Trigonal SnPb4Si from first principles

This crystal was built from SnGe4Si (P3m1; itself made from Ge by substitution) by replacing Ge by Pb.

How was it computed?
Structure relaxed by PBE in the program GPAW. Relaxed separately: the machine-learned potential MACE-MPA-0.

Computing times, on virtual CPUs of a shared server
Method | k-points | One run
PBE (GPAW) | 9×9×2 | 3.6 min on 8 CPUs
r2SCAN (VASP) | 9×9×2 | not given
MACE-MPA-0 | n/a | under 1 s on 1 CPU
One run is the wall time to compute the 12-atom cell from scratch, at fixed geometry with those k-points, plus any analysis of its bands, orbitals and charges, which differs between methods.

A machine-learned potential finds that this structure, once disturbed, distorts and gains at least 142 meV per atom. The density of states is a broadened average over interpolated bands, and can be 20% or more from the value at the Fermi level itself.

Where are the atoms?
data_SnPb4Si
_symmetry_space_group_name_H-M 'P3m1'
_symmetry_Int_Tables_number 156
_cell_length_a 4.706
_cell_length_b 4.706
_cell_length_c 23.707
_cell_angle_alpha 90
_cell_angle_beta 90
_cell_angle_gamma 120
loop_
_atom_site_label
_atom_site_fract_x
_atom_site_fract_y
_atom_site_fract_z
Si1 0.6667 0.3333 0.8257
Si2 0 0 0.6356
Pb1 0 0 0.9925
Pb2 0.6667 0.3333 0.9396
Pb3 0.3333 0.6667 0.7919
Pb4 0 0 0.5209
Pb5 0.6667 0.3333 0.4686
Pb6 0.6667 0.3333 0.3416
Pb7 0.3333 0.6667 0.2899
Pb8 0.3333 0.6667 0.162
Sn1 0.3333 0.6667 0.6655
Sn2 0 0 0.1164

What does the calculation predict?
Property | Method and value
Formation energy (eV/atom) | PBE gives 0.296, MACE-MPA-0 gives 0.312
Volume per atom (Å³) | PBE gives 37.89, MACE-MPA-0 gives 36.80
Density of states within 0.4 eV of E_F (states/eV per atom) | PBE gives 0.29

It has no band gap in PBE.

What is known of its stability?
At 0 K, MACE-MPA-0 finds a vibration that is very soft or unstable. In PBE it is unstable against its elements.